Relaxed structures: RhCu3

Biaxial strain was applied to RhCu3 in the (001) plane. Positive strain is tensile. Indices refer to the conventional cell of the ordered crystal (Cmmm). On the cubic axes of the simpler crystal in which Rh and Cu aren't told apart, (001) is of the type {110}. The atoms and the rest of the lattice relaxed, so that the only stress is the imposed one.

RhCu3 (Cmmm), relaxed in PBE (Quantum ESPRESSO) (doubtful):
{"group": "Cmmm", "cell": {"a": 5.291, "b": 7.235, "c": 2.632}, "sites": [["Cu", "2d", 0, 0, 0.5], ["Cu", "4e", 0.25, 0.25, 0], ["Rh", "2c", 0, 0.5, 0.5]]}

RhCu3 (Cmmm), -1.5% biaxial strain in the (001) plane, relaxed in PBEsol (VASP):
{"group": "Cmmm", "cell": {"a": 5.129, "b": 7.033, "c": 2.634}, "sites": [["Cu", "2d", 0, 0, 0.5], ["Cu", "4e", 0.25, 0.25, 0], ["Rh", "2c", 0, 0.5, 0.5]]}

RhCu3 (Cmmm), -1.5% biaxial strain in the (001) plane, relaxed in PBE (Quantum ESPRESSO) (doubtful):
{"group": "Cmmm", "cell": {"a": 5.213, "b": 7.135, "c": 2.677}, "sites": [["Cu", "2d", 0, 0, 0.5], ["Cu", "4e", 0.25, 0.25, 0], ["Rh", "2c", 0, 0.5, 0.5]]}

RhCu3 (Cmmm), -0.75% biaxial strain in the (001) plane, relaxed in PBEsol (VASP):
{"group": "Cmmm", "cell": {"a": 5.168, "b": 7.087, "c": 2.611}, "sites": [["Cu", "2d", 0, 0, 0.5], ["Cu", "4e", 0.25, 0.25, 0], ["Rh", "2c", 0, 0.5, 0.5]]}

RhCu3 (Cmmm), -0.75% biaxial strain in the (001) plane, relaxed in PBE (Quantum ESPRESSO) (doubtful):
{"group": "Cmmm", "cell": {"a": 5.253, "b": 7.189, "c": 2.651}, "sites": [["Cu", "2d", 0, 0, 0.5], ["Cu", "4e", 0.25, 0.25, 0], ["Rh", "2c", 0, 0.5, 0.5]]}

RhCu3 (Cmmm), +0.75% biaxial strain in the (001) plane, relaxed in PBEsol (VASP):
{"group": "Cmmm", "cell": {"a": 5.246, "b": 7.194, "c": 2.573}, "sites": [["Cu", "2d", 0, 0, 0.5], ["Cu", "4e", 0.25, 0.25, 0], ["Rh", "2c", 0, 0.5, 0.5]]}

RhCu3 (Cmmm), +0.75% biaxial strain in the (001) plane, relaxed in PBE (Quantum ESPRESSO) (doubtful):
{"group": "Cmmm", "cell": {"a": 5.332, "b": 7.298, "c": 2.612}, "sites": [["Cu", "2d", 0, 0, 0.5], ["Cu", "4e", 0.25, 0.25, 0], ["Rh", "2c", 0, 0.5, 0.5]]}

RhCu3 (Cmmm), +1.5% biaxial strain in the (001) plane, relaxed in PBEsol (VASP):
{"group": "Cmmm", "cell": {"a": 5.285, "b": 7.247, "c": 2.556}, "sites": [["Cu", "2d", 0, 0, 0.5], ["Cu", "4e", 0.25, 0.25, 0], ["Rh", "2c", 0, 0.5, 0.5]]}

RhCu3 (Cmmm), +1.5% biaxial strain in the (001) plane, relaxed in PBE (Quantum ESPRESSO) (doubtful):
{"group": "Cmmm", "cell": {"a": 5.372, "b": 7.352, "c": 2.597}, "sites": [["Cu", "2d", 0, 0, 0.5], ["Cu", "4e", 0.25, 0.25, 0], ["Rh", "2c", 0, 0.5, 0.5]]}

RhCu3 (Cmmm), +1.5% biaxial strain in the (001) plane, other dimensions held, relaxed in PBEsol (VASP):
{"group": "Cmmm", "cell": {"a": 5.285, "b": 7.247, "c": 2.59}, "sites": [["Cu", "2d", 0, 0, 0.5], ["Cu", "4e", 0.25, 0.25, 0], ["Rh", "2c", 0, 0.5, 0.5]]}

RhCu3 (Cmmm), +1.5% biaxial strain in the (001) plane, other dimensions held, relaxed in PBE (Quantum ESPRESSO) (doubtful):
{"group": "Cmmm", "cell": {"a": 5.372, "b": 7.352, "c": 2.635}, "sites": [["Cu", "2d", 0, 0, 0.5], ["Cu", "4e", 0.25, 0.25, 0], ["Rh", "2c", 0, 0.5, 0.5]]}
